Relaxed structures: Pb2ZrTiO6

In Pb2ZrTiO6, every Pb atom was replaced by Ca, Ge or Sr. Each began in the structure of Pb2ZrTiO6, and the atoms and the lattice relaxed within its symmetry.

Ca2ZrTiO6 (Pmm2), held on the lattice of Pb2ZrTiO6, relaxed in PBE (VASP):
{"group": "Pmm2", "cell": {"a": 4.034, "b": 7.987, "c": 4.451}, "sites": [["Ca", "2g", 0, 0.2609, 0.8211], ["O", "1a", 0, 0, 0.5401], ["O", "1b", 0, 0.5, 0.5112], ["O", "1c", 0.5, 0, 0.9954], ["O", "1d", 0.5, 0.5, 0.0227], ["O", "2h", 0.5, 0.2616, 0.5274], ["Ti", "1d", 0.5, 0.5, 0.4182], ["Zr", "1c", 0.5, 0, 0.4349]]}
